Relaxed structures: Ag5Cu3

A uniaxial stress strained Ag5Cu3 along [100]. Positive strain is tensile. The atoms and the rest of the lattice relaxed, so that the only stress is the imposed one.

Ag5Cu3 (I4mm), relaxed in PBEsol:
{"group": "I4mm", "cell": {"a": 3.945, "c": 15.124}, "sites": [["Ag", "2a", 0, 0, 0.2725], ["Ag", "2a", 0, 0, 0.503], ["Ag", "2a", 0, 0, 0.7724], ["Ag", "4b", 0, 0.5, 0.1332], ["Cu", "2a", 0, 0, 0.0004], ["Cu", "4b", 0, 0.5, 0.392]]}

Ag5Cu3 (I4mm), relaxed in HSE06:
{"group": "I4mm", "cell": {"a": 4.059, "c": 15.172}, "sites": [["Ag", "2a", 0, 0, 0.2728], ["Ag", "2a", 0, 0, 0.5026], ["Ag", "2a", 0, 0, 0.7726], ["Ag", "4b", 0, 0.5, 0.1331], ["Cu", "2a", 0, 0, 0.0005], ["Cu", "4b", 0, 0.5, 0.392]]}

Ag5Cu3 (I4mm), -1% uniaxial strain along [100], relaxed in r2SCAN:
{"group": "Imm2", "cell": {"a": 3.943, "b": 3.998, "c": 15.333}, "sites": [["Ag", "2a", 0, 0, 0.1333], ["Ag", "2a", 0, 0, 0.6326], ["Ag", "2b", 0, 0.5, 0.273], ["Ag", "2b", 0, 0.5, 0.5028], ["Ag", "2b", 0, 0.5, 0.7731], ["Cu", "2a", 0, 0, 0.3926], ["Cu", "2a", 0, 0, 0.8922], ["Cu", "2b", 0, 0.5, 0.9989]]}

Ag5Cu3 (I4mm), -1% uniaxial strain along [100], relaxed in PBEsol:
{"group": "Imm2", "cell": {"a": 3.906, "b": 3.96, "c": 15.189}, "sites": [["Ag", "2a", 0, 0, 0.1335], ["Ag", "2a", 0, 0, 0.6329], ["Ag", "2b", 0, 0.5, 0.2725], ["Ag", "2b", 0, 0.5, 0.503], ["Ag", "2b", 0, 0.5, 0.7723], ["Cu", "2a", 0, 0, 0.3922], ["Cu", "2a", 0, 0, 0.8918], ["Cu", "2b", 0, 0.5, 0.0005]]}

Ag5Cu3 (I4mm), -1% uniaxial strain along [100], relaxed in HSE06:
{"group": "Imm2", "cell": {"a": 4.019, "b": 4.065, "c": 15.266}, "sites": [["Ag", "2a", 0, 0, 0.1334], ["Ag", "2a", 0, 0, 0.6328], ["Ag", "2b", 0, 0.5, 0.2727], ["Ag", "2b", 0, 0.5, 0.5027], ["Ag", "2b", 0, 0.5, 0.7724], ["Cu", "2a", 0, 0, 0.3921], ["Cu", "2a", 0, 0, 0.8918], ["Cu", "2b", 0, 0.5, 0.0006]]}

Ag5Cu3 (I4mm), -2% uniaxial strain along [100], relaxed in r2SCAN:
{"group": "Imm2", "cell": {"a": 3.903, "b": 4.014, "c": 15.402}, "sites": [["Ag", "2a", 0, 0, 0.2729], ["Ag", "2a", 0, 0, 0.5029], ["Ag", "2a", 0, 0, 0.7731], ["Ag", "2b", 0, 0.5, 0.1337], ["Ag", "2b", 0, 0.5, 0.6323], ["Cu", "2a", 0, 0, 0.999], ["Cu", "2b", 0, 0.5, 0.3928], ["Cu", "2b", 0, 0.5, 0.892]]}

Ag5Cu3 (I4mm), -2% uniaxial strain along [100], relaxed in PBEsol:
{"group": "Imm2", "cell": {"a": 3.866, "b": 3.976, "c": 15.259}, "sites": [["Ag", "2a", 0, 0, 0.2724], ["Ag", "2a", 0, 0, 0.5031], ["Ag", "2a", 0, 0, 0.7723], ["Ag", "2b", 0, 0.5, 0.1339], ["Ag", "2b", 0, 0.5, 0.6326], ["Cu", "2a", 0, 0, 0.0005], ["Cu", "2b", 0, 0.5, 0.3923], ["Cu", "2b", 0, 0.5, 0.8915]]}

Ag5Cu3 (I4mm), -3% uniaxial strain along [100], relaxed in r2SCAN:
{"group": "Imm2", "cell": {"a": 3.863, "b": 4.032, "c": 15.479}, "sites": [["Ag", "2a", 0, 0, 0.1342], ["Ag", "2a", 0, 0, 0.6319], ["Ag", "2b", 0, 0.5, 0.2727], ["Ag", "2b", 0, 0.5, 0.503], ["Ag", "2b", 0, 0.5, 0.7731], ["Cu", "2a", 0, 0, 0.393], ["Cu", "2a", 0, 0, 0.8917], ["Cu", "2b", 0, 0.5, 0.9991]]}

Ag5Cu3 (I4mm), -3% uniaxial strain along [100], relaxed in PBEsol:
{"group": "Imm2", "cell": {"a": 3.827, "b": 3.992, "c": 15.34}, "sites": [["Ag", "2a", 0, 0, 0.1342], ["Ag", "2a", 0, 0, 0.6323], ["Ag", "2b", 0, 0.5, 0.2722], ["Ag", "2b", 0, 0.5, 0.5032], ["Ag", "2b", 0, 0.5, 0.7723], ["Cu", "2a", 0, 0, 0.3925], ["Cu", "2a", 0, 0, 0.8913], ["Cu", "2b", 0, 0.5, 0.0006]]}

Ag5Cu3 (I4mm), -3% uniaxial strain along [100], relaxed in HSE06:
{"group": "Imm2", "cell": {"a": 3.937, "b": 4.04, "c": 15.678}, "sites": [["Ag", "2a", 0, 0, 0.1339], ["Ag", "2a", 0, 0, 0.6327], ["Ag", "2b", 0, 0.5, 0.2723], ["Ag", "2b", 0, 0.5, 0.5032], ["Ag", "2b", 0, 0.5, 0.772], ["Cu", "2a", 0, 0, 0.3921], ["Cu", "2a", 0, 0, 0.8914], ["Cu", "2b", 0, 0.5, 0.0011]]}

Ag5Cu3 (I4mm), -3% uniaxial strain along [100], other dimensions held, relaxed in r2SCAN:
{"group": "Imm2", "cell": {"a": 3.863, "b": 3.983, "c": 15.266}, "sites": [["Ag", "2a", 0, 0, 0.2727], ["Ag", "2a", 0, 0, 0.5029], ["Ag", "2a", 0, 0, 0.7729], ["Ag", "2b", 0, 0.5, 0.1338], ["Ag", "2b", 0, 0.5, 0.6323], ["Cu", "2a", 0, 0, 0.9995], ["Cu", "2b", 0, 0.5, 0.3927], ["Cu", "2b", 0, 0.5, 0.8918]]}

Ag5Cu3 (I4mm), -3% uniaxial strain along [100], other dimensions held, relaxed in PBEsol:
{"group": "Imm2", "cell": {"a": 3.827, "b": 3.945, "c": 15.124}, "sites": [["Ag", "2a", 0, 0, 0.1339], ["Ag", "2a", 0, 0, 0.6326], ["Ag", "2b", 0, 0.5, 0.2722], ["Ag", "2b", 0, 0.5, 0.5032], ["Ag", "2b", 0, 0.5, 0.7722], ["Cu", "2a", 0, 0, 0.3923], ["Cu", "2a", 0, 0, 0.8914], ["Cu", "2b", 0, 0.5, 0.0009]]}

Ag5Cu3 (I4mm), -3% uniaxial strain along [100], other dimensions held, relaxed in HSE06:
{"group": "Imm2", "cell": {"a": 3.937, "b": 4.059, "c": 15.171}, "sites": [["Ag", "2a", 0, 0, 0.1338], ["Ag", "2a", 0, 0, 0.6325], ["Ag", "2b", 0, 0.5, 0.2724], ["Ag", "2b", 0, 0.5, 0.5028], ["Ag", "2b", 0, 0.5, 0.7723], ["Cu", "2a", 0, 0, 0.3923], ["Cu", "2a", 0, 0, 0.8914], ["Cu", "2b", 0, 0.5, 0.001]]}
